Tetragonal Zr3AuZn2 from first principles

This crystal was built from Zr3PdZn2 (P4mm) by replacing Pd by Au.

Method
The geometry is from r2SCAN (our DFT code, 500 eV cutoff) under symmetry constraints. Values from PBEsol (our DFT code) follow a separate relaxation.

Computing times, on virtual CPUs of a shared AMD EPYC server
Method | k-points | One run
r2SCAN (our DFT code) | 11×11×4 | 45 s on 1 CPU
PBEsol (our DFT code) | 11×11×4 | 37 s on 1 CPU
r2SCAN+D3(BJ)-ATM+SOC (our DFT code) | 11×11×4 | 74 s on 2 CPUs
HSE06 (our DFT code) | 9×9×3 | 52 s on 4 CPUs
One run is the wall time to compute the 6-atom cell from scratch, at fixed geometry with those k-points, plus any analysis of its bands, orbitals and charges, which differs between methods.

The plasma energy is the unscreened one, from the bands' slopes on the Fermi surface, which was sampled on a fine grid of its own, and not on the k-mesh. It is not the plasmon's energy, which is shifted by transitions between bands. Among metals that have been measured, Drude fits to optical data mostly come within 10% of such values for simple and noble metals. They are up to about 40% lower for transition metals and their compounds, and lower still for strongly correlated ones. The mean over directions is a root mean square, and can be far from the value in any one direction: here the values in the basal plane and along c differ by a factor of up to 2.8. Spin-orbit coupling can matter with Au: in tests on metals with 5d elements, it lowered the plasma energy by 5% typically and 17% at most. The resistivity is only the part that phonons cause in a perfect, ordered crystal, by the Boltzmann equation with harmonic phonons and no thermal expansion. In tests, half of 74 compounds measured 1.1 to 2 times r2SCAN's value, or 1.2 to 2.1 times PBEsol's, in part from their defects. A quarter measured more, carbides often several times as much, and a few about a third less than was computed. Spin-orbit coupling is left out, and can matter with Au: in tests with Ta, W, Re, Ir and Pt, leaving it out put the resistivity 4 to 36% low. The mean over directions is the inverse of the mean conductivity, and is near a polycrystal's value.

Structure
Tetragonal, P4mm (No. 99), with a = 3.377 Å, c = 10.039 Å
Zn 1a (0, 0, 0.7007), 1b (1/2, 1/2, 0.1714)
Zr 1a (0, 0, 0.0036), 1a (0, 0, 0.3330), 1b (1/2, 1/2, 0.5328)
Au 1b (1/2, 1/2, 0.8380)

Properties
Property | r2SCAN | PBEsol
Formation energy (eV/atom) | −0.324 | −0.309
Volume per atom (Å³) | 19.08 | 18.53
Resistivity from phonons at 300 K (mean over directions), in μΩ cm | 59.9 | 52.0
Drude plasma energy (mean over directions), in eV | 2.71 | 2.88

It has no band gap in r2SCAN, and the states at the Fermi level are mainly Zr d. It has none in HSE06 either. VdW-DF2 in the program VASP disagrees on the volume per atom, giving 20.79 Å³. The machine-learned potential MACE-MPA-0 has no result, as it relaxes the crystal to another structure.

Stability
At 0 K, r2SCAN finds no imaginary vibration in a supercell of 192 atoms.